Relaxed structures: Ti4CrGa3

Films of Ti4CrGa3 with (100) faces were cut to different thicknesses. Each has the bulk's composition, and bare surfaces. Indices refer to the conventional cell of the ordered crystal (I4/mmm). On the cubic axes of the simpler crystal in which Cr and Ga aren't told apart, (100) is of the type {110}. The in-plane lattice was held at the bulk's, and all atoms relaxed.

Ti4CrGa3 (I4/mmm), relaxed in PBEsol:
{"group": "I4/mmm", "cell": {"a": 4.271, "c": 12.883}, "sites": [["Cr", "2a", 0, 0, 0], ["Ga", "2b", 0, 0, 0.5], ["Ga", "4e", 0, 0, 0.244], ["Ti", "8g", 0, 0.5, 0.1197]]}

The (100) surface of Ti4CrGa3 (I4/mmm), 4.3 Å film, relaxed in r2SCAN:
16
Lattice="12.7621 0 0 0 4.3376 0 0 0 15.1355" pbc="T T F"
Ti 1.617 0 6.244
Ti 11.146 0 6.244
Ga 0 2.169 6.29
Ga 3.373 2.169 6.516
Ga 9.389 2.169 6.516
Ti 4.99 0 6.563
Ti 7.772 0 6.563
Cr 6.381 2.169 7.165
Cr 0 0 7.971
Ga 3.008 0 8.62
Ga 9.754 0 8.62
Ti 1.391 2.169 8.572
Ti 11.371 2.169 8.572
Ga 6.381 0 8.846
Ti 4.764 2.169 8.891
Ti 7.998 2.169 8.891

The (100) surface of Ti4CrGa3 (I4/mmm), 4.3 Å film, relaxed in PBEsol:
16
Lattice="12.8827 0 0 0 4.2709 0 0 0 15.1355" pbc="T T F"
Ti 1.624 0 6.264
Ti 11.258 0 6.264
Ga 0 2.135 6.266
Ga 3.392 2.135 6.533
Ga 9.491 2.135 6.533
Ti 5.053 0 6.599
Ti 7.83 0 6.599
Cr 6.441 2.135 7.165
Cr 0 0 7.971
Ti 1.388 2.135 8.537
Ti 11.494 2.135 8.537
Ga 3.049 0 8.603
Ga 9.833 0 8.603
Ga 6.441 0 8.87
Ti 4.817 2.135 8.872
Ti 8.066 2.135 8.872

The (100) surface of Ti4CrGa3 (I4/mmm), 6.4 Å film, relaxed in r2SCAN:
24
Lattice="12.7621 0 0 0 4.3376 0 0 0 17.271" pbc="T T F"
Ga 0 2.169 6.294
Ti 4.957 0 6.38
Ti 7.805 0 6.38
Ga 3.311 2.169 6.35
Ga 9.451 2.169 6.35
Ti 1.507 0 6.553
Ti 11.255 0 6.553
Cr 6.381 2.169 6.692
Cr 0 0 8.636
Ga 3.201 0 8.636
Ga 6.381 0 8.636
Ga 9.561 0 8.636
Ti 1.532 2.169 8.636
Ti 4.843 2.169 8.636
Ti 7.919 2.169 8.636
Ti 11.23 2.169 8.636
Cr 6.381 2.169 10.579
Ti 1.507 0 10.718
Ti 11.255 0 10.718
Ti 4.957 0 10.891
Ti 7.805 0 10.891
Ga 3.311 2.169 10.921
Ga 9.451 2.169 10.921
Ga 0 2.169 10.977

The (100) surface of Ti4CrGa3 (I4/mmm), 6.4 Å film, relaxed in PBEsol:
24
Lattice="12.8827 0 0 0 4.2709 0 0 0 17.271" pbc="T T F"
Ti 5.042 0 6.364
Ti 7.84 0 6.364
Ga 3.393 2.135 6.369
Ga 9.49 2.135 6.369
Ga 0 2.135 6.542
Ti 1.577 0 6.663
Ti 11.306 0 6.663
Cr 6.441 2.135 6.697
Cr 0 0 8.636
Ga 3.366 0 8.636
Ga 6.441 0 8.636
Ga 9.517 0 8.636
Ti 1.684 2.135 8.636
Ti 4.934 2.135 8.636
Ti 7.949 2.135 8.636
Ti 11.198 2.135 8.636
Ti 1.577 0 10.608
Ti 11.306 0 10.608
Cr 6.441 2.135 10.574
Ga 0 2.135 10.729
Ti 5.042 0 10.907
Ti 7.84 0 10.907
Ga 3.393 2.135 10.902
Ga 9.49 2.135 10.902

The (100) surface of Ti4CrGa3 (I4/mmm), 8.5 Å film, relaxed in r2SCAN:
32
Lattice="12.7621 0 0 0 4.3376 0 0 0 19.4065" pbc="T T F"
Ga 0 2.169 6.256
Ga 3.359 2.169 6.302
Ga 9.404 2.169 6.302
Ti 1.514 0 6.439
Ti 11.248 0 6.439
Ti 4.958 0 6.456
Ti 7.805 0 6.456
Cr 6.381 2.169 6.796
Cr 0 0 8.484
Ti 1.553 2.169 8.527
Ti 11.21 2.169 8.527
Ga 3.16 0 8.564
Ga 9.602 0 8.564
Ga 6.381 0 8.702
Ti 4.833 2.169 8.677
Ti 7.93 2.169 8.677
Ti 1.548 0 10.729
Ti 11.214 0 10.729
Ga 0 2.169 10.704
Ga 3.221 2.169 10.843
Ga 9.542 2.169 10.843
Ti 4.828 0 10.879
Ti 7.934 0 10.879
Cr 6.381 2.169 10.923
Cr 0 0 12.61
Ti 1.423 2.169 12.951
Ti 4.867 2.169 12.967
Ti 7.895 2.169 12.967
Ti 11.339 2.169 12.951
Ga 3.022 0 13.105
Ga 9.74 0 13.105
Ga 6.381 0 13.15

The (100) surface of Ti4CrGa3 (I4/mmm), 8.5 Å film, relaxed in PBEsol:
32
Lattice="12.8827 0 0 0 4.2709 0 0 0 19.4065" pbc="T T F"
Ga 0 2.135 6.356
Ga 3.417 2.135 6.364
Ga 9.466 2.135 6.364
Ti 1.557 0 6.493
Ti 5.033 0 6.519
Ti 7.85 0 6.519
Ti 11.325 0 6.493
Cr 6.441 2.135 6.865
Cr 0 0 8.444
Ti 1.59 2.135 8.525
Ti 11.293 2.135 8.525
Ga 3.226 0 8.578
Ga 9.656 0 8.578
Ti 4.891 2.135 8.726
Ti 7.992 2.135 8.726
Ga 6.441 0 8.76
Ga 0 2.135 10.647
Ti 1.551 0 10.681
Ti 11.332 0 10.681
Ga 3.215 2.135 10.828
Ga 9.668 2.135 10.828
Ti 4.851 0 10.882
Ti 8.031 0 10.882
Cr 6.441 2.135 10.963
Cr 0 0 12.541
Ti 1.409 2.135 12.888
Ti 4.884 2.135 12.913
Ti 7.999 2.135 12.913
Ti 11.474 2.135 12.888
Ga 3.024 0 13.043
Ga 9.858 0 13.043
Ga 6.441 0 13.05

The (100) surface of Ti4CrGa3 (I4/mmm), 10.7 Å film, relaxed in r2SCAN:
40
Lattice="12.7621 0 0 0 4.3376 0 0 0 21.542" pbc="T T F"
Ga 3.314 2.169 6.218
Ga 9.449 2.169 6.218
Ti 1.556 0 6.417
Ti 4.911 0 6.405
Ti 7.851 0 6.405
Ti 11.207 0 6.417
Ga 0 2.169 6.372
Cr 6.381 2.169 6.733
Cr 0 0 8.549
Ga 3.118 0 8.552
Ga 6.381 0 8.624
Ga 9.645 0 8.552
Ti 1.541 2.169 8.588
Ti 4.823 2.169 8.58
Ti 7.939 2.169 8.58
Ti 11.221 2.169 8.588
Ti 1.543 0 10.771
Ti 4.82 0 10.771
Ti 7.942 0 10.771
Ti 11.219 0 10.771
Ga 0 2.169 10.771
Ga 3.261 2.169 10.771
Cr 6.381 2.169 10.771
Ga 9.501 2.169 10.771
Ga 6.381 0 12.918
Cr 0 0 12.993
Ga 3.118 0 12.99
Ga 9.645 0 12.99
Ti 1.541 2.169 12.954
Ti 4.823 2.169 12.962
Ti 7.939 2.169 12.962
Ti 11.221 2.169 12.954
Cr 6.381 2.169 14.809
Ti 1.556 0 15.125
Ti 4.911 0 15.137
Ti 7.851 0 15.137
Ti 11.207 0 15.125
Ga 0 2.169 15.17
Ga 3.314 2.169 15.324
Ga 9.449 2.169 15.324

The (100) surface of Ti4CrGa3 (I4/mmm), 10.7 Å film, relaxed in PBEsol:
40
Lattice="12.8827 0 0 0 4.2709 0 0 0 21.542" pbc="T T F"
Ga 3.341 2.135 6.309
Ga 9.542 2.135 6.309
Ga 0 2.135 6.436
Ti 1.555 0 6.51
Ti 4.99 0 6.455
Ti 7.892 0 6.455
Ti 11.327 0 6.51
Cr 6.441 2.135 6.786
Cr 0 0 8.565
Ga 3.174 0 8.579
Ga 9.709 0 8.579
Ti 1.555 2.135 8.623
Ti 4.878 2.135 8.622
Ti 8.005 2.135 8.622
Ti 11.328 2.135 8.623
Ga 6.441 0 8.658
Ti 1.555 0 10.771
Ti 4.873 0 10.771
Ti 8.009 0 10.771
Ti 11.328 0 10.771
Ga 0 2.135 10.771
Ga 3.28 2.135 10.771
Cr 6.441 2.135 10.771
Ga 9.603 2.135 10.771
Ga 6.441 0 12.884
Ti 1.555 2.135 12.919
Ti 4.878 2.135 12.92
Ti 8.005 2.135 12.92
Ti 11.328 2.135 12.919
Cr 0 0 12.977
Ga 3.174 0 12.963
Ga 9.709 0 12.963
Cr 6.441 2.135 14.756
Ti 1.555 0 15.032
Ti 11.327 0 15.032
Ti 4.99 0 15.087
Ti 7.892 0 15.087
Ga 0 2.135 15.106
Ga 3.341 2.135 15.233
Ga 9.542 2.135 15.233
